HgZnAl6 (P4/mmm)

The starting structure is that of Ag3Zn (Pm-3m), with Ag replaced by Al and half of the Zn replaced by Hg in one ordered arrangement.

r2SCAN: meta-GGA DFT (VASP), gave the structure
PBEsol: plane-wave DFT (VASP), relaxed for itself
PET-OMat-S: machine-learned potential, relaxed for itself

Computing times, on virtual CPUs of a shared server
Method | k-points | One run
r2SCAN (VASP) | 10×10×5 | not given
r2SCAN (GPAW) | 10×10×5 | 3.8 min on 6 CPUs
PBEsol (VASP) | 10×10×5 | not given
PET-OMat-S | n/a | under 1 s on 1 CPU
One run is the wall time to compute the 8-atom cell from scratch, at fixed geometry with those k-points, plus any analysis of its bands, orbitals and charges, which differs between methods.

A machine-learned potential finds that this structure, once disturbed, distorts and gains at least 7 meV per atom. The density of states is a broadened average over interpolated bands, and can be 20% or more from the value at the Fermi level itself. The k-mesh alone can make changes of about 3% in the density of states, so its trend here is hardly resolved.

Formation energy (eV/atom): r2SCAN gives 0.125, PBEsol gives 0.066, PET-OMat-S gives 0.097
Volume per atom (Å³): r2SCAN gives 16.68, PBEsol gives 16.83, PET-OMat-S gives 17.49
Density of states at E_F (states/eV per atom): r2SCAN gives 0.34, PBEsol gives 0.37
Highest phonon at Γ (cm⁻¹): PBEsol gives 285, PET-OMat-S gives 265

It has no band gap in r2SCAN.

At 0 K, PBEsol finds no imaginary vibration at the zone centre, though PET-OMat-S finds it unstable, with imaginary vibration at the zone centre (down to 32i cm⁻¹). In r2SCAN it is unstable against its elements.

data_HgZnAl6
_symmetry_space_group_name_H-M 'P4/mmm'
_symmetry_Int_Tables_number 123
_cell_length_a 4.056
_cell_length_b 4.056
_cell_length_c 8.11
_cell_angle_alpha 90
_cell_angle_beta 90
_cell_angle_gamma 90
loop_
_atom_site_label
_atom_site_fract_x
_atom_site_fract_y
_atom_site_fract_z
Al1 0.5 0.5 0
Al2 0 0.5 0.2631
Al3 0.5 0.5 0.5
Zn1 0 0 0.5
Hg1 0 0 0